Relaxed structures: HfPt2S3Se3

In HfPt2S3Se3, every Hf atom was replaced by Ti, Zr or Nb. Each began in the structure of HfPt2S3Se3, and the atoms and the lattice relaxed within its symmetry.

HfPt2S3Se3 (Cm), relaxed in r2SCAN+D3(BJ):
{"group": "Cm", "cell": {"a": 18.23, "b": 3.642, "c": 5.823, "beta": 91.96}, "sites": [["Hf", "2a", 0.3298, 0, 0.0093], ["Pt", "2a", 0.0004, 0, 0.0079], ["Pt", "2a", 0.1683, 0.5, 0.9918], ["S", "2a", 0.0599, 0.5, 0.2079], ["S", "2a", 0.2143, 0, 0.2332], ["S", "2a", 0.4489, 0, 0.7855], ["Se", "2a", 0.1088, 0, 0.7617], ["Se", "2a", 0.2764, 0.5, 0.7198], ["Se", "2a", 0.3933, 0.5, 0.2828]]}

HfPt2S3Se3 (Cm), relaxed in HSE06+D3(BJ):
{"group": "Cm", "cell": {"a": 17.97, "b": 3.607, "c": 5.577, "beta": 92.29}, "sites": [["Hf", "2a", 0.3298, 0, 0.0089], ["Pt", "2a", 0.0003, 0, 0.0097], ["Pt", "2a", 0.1684, 0.5, 0.9909], ["S", "2a", 0.0603, 0.5, 0.2168], ["S", "2a", 0.214, 0, 0.2426], ["S", "2a", 0.4494, 0, 0.7766], ["Se", "2a", 0.1082, 0, 0.7522], ["Se", "2a", 0.276, 0.5, 0.706], ["Se", "2a", 0.3936, 0.5, 0.2962]]}

TiPt2S3Se3 (Cm), relaxed in r2SCAN+D3(BJ):
{"group": "Cm", "cell": {"a": 18.019, "b": 3.572, "c": 5.736, "beta": 91.67}, "sites": [["Pt", "2a", 0.0008, 0, 0.0126], ["Pt", "2a", 0.1735, 0.5, 0.995], ["S", "2a", 0.0627, 0.5, 0.2168], ["S", "2a", 0.2197, 0, 0.2462], ["S", "2a", 0.4431, 0, 0.8019], ["Se", "2a", 0.1117, 0, 0.7598], ["Se", "2a", 0.2807, 0.5, 0.7116], ["Se", "2a", 0.3877, 0.5, 0.257], ["Ti", "2a", 0.3201, 0, 0.9991]]}

TiPt2S3Se3 (Cm), relaxed in rVV10:
{"group": "Cm", "cell": {"a": 18.376, "b": 3.639, "c": 5.714, "beta": 91.8}, "sites": [["Pt", "2a", 0.0007, 0, 0.0137], ["Pt", "2a", 0.1739, 0.5, 0.9934], ["S", "2a", 0.063, 0.5, 0.2215], ["S", "2a", 0.2205, 0, 0.2508], ["S", "2a", 0.4422, 0, 0.8008], ["Se", "2a", 0.1113, 0, 0.7519], ["Se", "2a", 0.2819, 0.5, 0.7056], ["Se", "2a", 0.3872, 0.5, 0.2626], ["Ti", "2a", 0.3192, 0, 0.9998]]}

TiPt2S3Se3 (Cm), relaxed in HSE06+D3(BJ):
{"group": "Cm", "cell": {"a": 17.78, "b": 3.536, "c": 5.478, "beta": 92.02}, "sites": [["Pt", "2a", 0.0007, 0, 0.0131], ["Pt", "2a", 0.1736, 0.5, 0.9943], ["S", "2a", 0.0632, 0.5, 0.2254], ["S", "2a", 0.22, 0, 0.2562], ["S", "2a", 0.4425, 0, 0.7936], ["Se", "2a", 0.1112, 0, 0.7494], ["Se", "2a", 0.281, 0.5, 0.7002], ["Se", "2a", 0.3878, 0.5, 0.268], ["Ti", "2a", 0.32, 0, 0.9998]]}

ZrPt2S3Se3 (Cm), relaxed in rVV10:
{"group": "Cm", "cell": {"a": 18.513, "b": 3.711, "c": 5.804, "beta": 92.21}, "sites": [["Pt", "2a", 0.0018, 0, 0.0115], ["Pt", "2a", 0.1712, 0.5, 0.9929], ["S", "2a", 0.0621, 0.5, 0.2152], ["S", "2a", 0.2139, 0, 0.2499], ["S", "2a", 0.4482, 0, 0.7906], ["Se", "2a", 0.1104, 0, 0.7564], ["Se", "2a", 0.277, 0.5, 0.6988], ["Se", "2a", 0.3925, 0.5, 0.2802], ["Zr", "2a", 0.3229, 0, 0.0046]]}

ZrPt2S3Se3 (Cm), relaxed in HSE06+D3(BJ):
{"group": "Cm", "cell": {"a": 17.867, "b": 3.609, "c": 5.583, "beta": 92.66}, "sites": [["Pt", "2a", 0.0013, 0, 0.011], ["Pt", "2a", 0.1705, 0.5, 0.9924], ["S", "2a", 0.0619, 0.5, 0.218], ["S", "2a", 0.2132, 0, 0.252], ["S", "2a", 0.4493, 0, 0.7804], ["Se", "2a", 0.1093, 0, 0.7538], ["Se", "2a", 0.2757, 0.5, 0.6952], ["Se", "2a", 0.3937, 0.5, 0.2913], ["Zr", "2a", 0.3252, 0, 0.0058]]}

NbPt2S3Se3 (Cm), relaxed in r2SCAN+D3(BJ):
{"group": "Cm", "cell": {"a": 18.153, "b": 3.547, "c": 5.821, "beta": 91.33}, "sites": [["Nb", "2a", 0.3169, 0, 0.0076], ["Pt", "2a", 0.0021, 0, 0.0106], ["Pt", "2a", 0.175, 0.5, 0.9926], ["S", "2a", 0.0641, 0.5, 0.2107], ["S", "2a", 0.2171, 0, 0.2546], ["S", "2a", 0.4435, 0, 0.8047], ["Se", "2a", 0.111, 0, 0.7557], ["Se", "2a", 0.2797, 0.5, 0.7044], ["Se", "2a", 0.3905, 0.5, 0.2591]]}

NbPt2S3Se3 (Cm), relaxed in rVV10:
{"group": "Cm", "cell": {"a": 18.485, "b": 3.616, "c": 5.807, "beta": 91.71}, "sites": [["Nb", "2a", 0.3162, 0, 0.0065], ["Pt", "2a", 0.0018, 0, 0.0123], ["Pt", "2a", 0.1758, 0.5, 0.9913], ["S", "2a", 0.0646, 0.5, 0.2155], ["S", "2a", 0.2185, 0, 0.2596], ["S", "2a", 0.4422, 0, 0.8039], ["Se", "2a", 0.1102, 0, 0.7487], ["Se", "2a", 0.281, 0.5, 0.6971], ["Se", "2a", 0.3898, 0.5, 0.2651]]}

NbPt2S3Se3 (Cm), relaxed in HSE06+D3(BJ):
{"group": "Cm", "cell": {"a": 17.903, "b": 3.501, "c": 5.549, "beta": 91.52}, "sites": [["Nb", "2a", 0.3167, 0, 0.0067], ["Pt", "2a", 0.0021, 0, 0.0122], ["Pt", "2a", 0.1752, 0.5, 0.9916], ["S", "2a", 0.0647, 0.5, 0.2213], ["S", "2a", 0.2167, 0, 0.265], ["S", "2a", 0.4432, 0, 0.7962], ["Se", "2a", 0.1109, 0, 0.7464], ["Se", "2a", 0.2802, 0.5, 0.6892], ["Se", "2a", 0.3904, 0.5, 0.2715]]}

TiPt2S3Se3 (Cm), held on the lattice of HfPt2S3Se3, relaxed in r2SCAN+D3(BJ):
{"group": "Cm", "cell": {"a": 18.224, "b": 3.643, "c": 5.824, "beta": 91.97}, "sites": [["Pt", "2a", 0.001, 0, 0.0125], ["Pt", "2a", 0.1726, 0.5, 0.9946], ["S", "2a", 0.0626, 0.5, 0.2101], ["S", "2a", 0.2198, 0, 0.237], ["S", "2a", 0.4435, 0, 0.8094], ["Se", "2a", 0.1115, 0, 0.7668], ["Se", "2a", 0.2799, 0.5, 0.7197], ["Se", "2a", 0.3882, 0.5, 0.2508], ["Ti", "2a", 0.321, 0, 0.9992]]}

TiPt2S3Se3 (Cm), held on the lattice of HfPt2S3Se3, relaxed in rVV10:
{"group": "Cm", "cell": {"a": 18.58, "b": 3.708, "c": 5.786, "beta": 92.06}, "sites": [["Pt", "2a", 0.0008, 0, 0.0139], ["Pt", "2a", 0.1731, 0.5, 0.9928], ["S", "2a", 0.063, 0.5, 0.2154], ["S", "2a", 0.2206, 0, 0.2426], ["S", "2a", 0.4425, 0, 0.808], ["Se", "2a", 0.1113, 0, 0.7584], ["Se", "2a", 0.2812, 0.5, 0.7122], ["Se", "2a", 0.3875, 0.5, 0.2571], ["Ti", "2a", 0.3199, 0, 0.9995]]}

TiPt2S3Se3 (Cm), held on the lattice of HfPt2S3Se3, relaxed in HSE06+D3(BJ):
{"group": "Cm", "cell": {"a": 17.971, "b": 3.608, "c": 5.579, "beta": 92.34}, "sites": [["Pt", "2a", 0.0009, 0, 0.0132], ["Pt", "2a", 0.1727, 0.5, 0.9939], ["S", "2a", 0.0631, 0.5, 0.218], ["S", "2a", 0.22, 0, 0.2462], ["S", "2a", 0.443, 0, 0.8018], ["Se", "2a", 0.1111, 0, 0.7572], ["Se", "2a", 0.2801, 0.5, 0.7087], ["Se", "2a", 0.3882, 0.5, 0.2614], ["Ti", "2a", 0.3209, 0, 0.9996]]}
